Relaxed structures: La2NiSn4

Films of La2NiSn4 with (110) faces were cut to different thicknesses. Each has the bulk's composition, and bare surfaces. Indices refer to the conventional cell of the ordered crystal (Amm2). The in-plane lattice was held at the bulk's, and all atoms relaxed.

La2NiSn4 (Amm2), relaxed in r2SCAN:
{"group": "Amm2", "cell": {"a": 4.519, "b": 4.548, "c": 17.972}, "sites": [["La", "2a", 0, 0, 0.9995], ["La", "2b", 0.5, 0, 0.2119], ["Ni", "2a", 0, 0, 0.7952], ["Sn", "2a", 0, 0, 0.3628], ["Sn", "2a", 0, 0, 0.6554], ["Sn", "2b", 0.5, 0, 0.5531], ["Sn", "2b", 0.5, 0, 0.8615]]}

The (110) surface of La2NiSn4 (Amm2), 4.8 Å film, relaxed in r2SCAN:
21
Lattice="17.9734 0 0 0 6.4115 0 0 0 16.1874" pbc="T T F"
La 8.94 1.743 6.262
Sn 2.866 4.661 6.358
Sn 8.398 4.949 6.501
Sn 15.124 2.008 6.605
La 13.731 5.08 6.698
Sn 2.424 1.207 6.964
Ni 12.667 1.541 7.089
La 5.42 0.013 8.094
Sn 10.892 0.013 8.094
Sn 16.745 0.013 8.094
Ni 4.055 3.219 8.094
Sn 6.549 3.219 8.094
Sn 11.073 3.219 8.094
La 17.937 3.219 8.094
Ni 12.667 4.897 9.099
Sn 2.424 5.231 9.224
La 13.731 1.358 9.489
Sn 15.124 4.43 9.582
Sn 8.398 1.489 9.686
Sn 2.866 1.776 9.829
La 8.94 4.695 9.925

The (110) surface of La2NiSn4 (Amm2), 4.8 Å film, relaxed in PBEsol:
21
Lattice="17.4124 0 0 0 6.3749 0 0 0 16.1874" pbc="T T F"
La 8.611 1.716 6.275
Sn 2.725 4.642 6.334
Sn 8.178 4.914 6.531
Sn 14.729 2.017 6.603
La 13.35 5.049 6.734
Sn 2.265 1.159 6.962
Ni 12.295 1.53 7.072
La 5.224 0.013 8.094
Sn 10.543 0.013 8.094
Sn 16.423 0.013 8.094
La 0.002 3.201 8.094
Ni 3.805 3.201 8.094
Sn 6.278 3.201 8.094
Sn 10.705 3.201 8.094
Ni 12.295 4.871 9.116
Sn 2.265 5.242 9.226
La 13.35 1.352 9.453
Sn 14.729 4.384 9.584
Sn 8.178 1.487 9.657
Sn 2.725 1.759 9.854
La 8.611 4.685 9.913

The (110) surface of La2NiSn4 (Amm2), 6.4 Å film, relaxed in r2SCAN:
28
Lattice="17.9734 0 0 0 6.4115 0 0 0 17.7811" pbc="T T F"
Sn 8.015 5.083 6.321
Sn 15.332 1.701 6.532
La 8.758 1.875 6.492
La 14.294 4.814 6.683
Sn 11.03 5.96 6.703
Sn 3.052 4.251 7.089
Ni 13.008 1.123 7.436
Sn 11.586 3.225 7.625
Sn 5.984 3.284 7.737
La 5.374 0.122 8.017
Sn 16.981 6.315 8.077
Sn 2.056 0.602 8.269
La 17.921 3.17 8.261
Ni 12.573 5.409 8.781
Ni 3.586 2.639 9
Sn 11.042 1.034 9.512
La 8.934 4.877 9.521
Sn 7.994 1.733 9.704
La 14.361 1.513 9.764
Sn 14.97 4.764 10.044
Sn 2.599 4.822 10.156
Ni 4.021 0.512 10.345
Sn 12.039 3.796 10.692
Sn 2.043 2.087 11.078
La 5.307 3.234 11.098
Sn 6.345 6.346 11.249
La 17.745 6.172 11.29
Sn 17.002 2.964 11.46

The (110) surface of La2NiSn4 (Amm2), 6.4 Å film, relaxed in PBEsol:
28
Lattice="17.4124 0 0 0 6.3749 0 0 0 17.7811" pbc="T T F"
Sn 7.767 5.059 6.293
La 8.483 1.853 6.459
Sn 14.861 1.724 6.57
Sn 10.694 5.907 6.645
La 13.882 4.806 6.707
Sn 2.921 4.241 7.07
Ni 12.566 1.113 7.453
Sn 11.201 3.217 7.636
Sn 5.791 3.251 7.725
La 5.222 0.107 8.017
Sn 16.492 6.295 8.128
Sn 1.992 0.617 8.244
La 17.362 3.17 8.32
Ni 12.172 5.369 8.794
Ni 3.466 2.632 8.987
Sn 10.698 1.009 9.537
La 8.655 4.831 9.461
Sn 7.786 1.706 9.654
La 13.929 1.52 9.764
Sn 2.495 4.785 10.145
Sn 14.498 4.751 10.056
Ni 3.86 0.513 10.328
Sn 11.627 3.76 10.711
Sn 1.988 2.095 11.136
La 5.176 3.195 11.074
Sn 6.155 6.277 11.211
La 17.189 6.148 11.322
Sn 16.473 2.942 11.488

The (110) surface of La2NiSn4 (Amm2), 8.0 Å film, relaxed in r2SCAN:
35
Lattice="17.9734 0 0 0 6.4115 0 0 0 19.3748" pbc="T T F"
La 9.015 1.59 6.446
Sn 8.229 4.804 6.414
Sn 15.195 1.893 6.528
La 14 4.975 6.624
Sn 2.533 4.902 6.697
Sn 2.511 1.484 6.784
Ni 12.78 1.544 6.934
Sn 6.409 3.115 7.915
Sn 11.321 3.341 7.855
Sn 11.248 6.359 8
Sn 16.783 6.391 8.01
Ni 3.92 3.273 8.141
La 17.882 3.214 8.154
La 5.34 6.343 8.198
Sn 2.655 1.623 9.687
Sn 8.342 1.623 9.687
La 13.851 1.623 9.687
Sn 2.539 4.828 9.687
La 8.915 4.828 9.687
Ni 12.369 4.828 9.687
Sn 14.941 4.828 9.687
La 17.882 0.032 11.221
La 5.34 3.313 11.177
Ni 3.92 6.384 11.234
Sn 11.248 3.297 11.375
Sn 16.783 3.266 11.365
Sn 6.409 0.13 11.46
Sn 11.321 6.316 11.52
Ni 12.78 1.701 12.44
Sn 2.511 1.761 12.591
Sn 2.533 4.755 12.678
Sn 15.195 1.352 12.846
La 14 4.682 12.751
La 9.015 1.655 12.929
Sn 8.229 4.853 12.961

The (110) surface of La2NiSn4 (Amm2), 8.0 Å film, relaxed in PBEsol:
35
Lattice="17.4124 0 0 0 6.3749 0 0 0 19.3748" pbc="T T F"
La 8.726 1.575 6.461
Sn 8.064 4.781 6.467
Sn 14.758 1.933 6.563
Sn 2.437 4.87 6.618
La 13.57 4.991 6.697
Sn 2.364 1.422 6.757
Ni 12.368 1.527 6.962
Sn 16.472 0.003 7.939
Sn 6.162 3.09 7.901
Sn 10.938 3.327 7.902
Ni 3.693 3.245 8.149
La 17.338 3.218 8.136
Sn 10.853 6.361 8.105
La 5.126 6.309 8.251
Sn 2.467 1.613 9.687
Sn 8.118 1.613 9.687
La 13.506 1.613 9.687
Sn 2.368 4.801 9.687
La 8.55 4.801 9.687
Ni 12.045 4.801 9.687
Sn 14.607 4.801 9.687
La 5.126 3.292 11.124
La 17.338 0.009 11.239
Ni 3.693 6.357 11.226
Sn 10.853 3.24 11.269
Sn 16.472 3.224 11.436
Sn 6.162 0.137 11.474
Sn 10.938 6.274 11.473
Ni 12.368 1.7 12.413
Sn 2.364 1.805 12.618
La 13.57 4.611 12.678
Sn 14.758 1.294 12.812
Sn 2.437 4.731 12.757
La 8.726 1.652 12.913
Sn 8.064 4.82 12.908
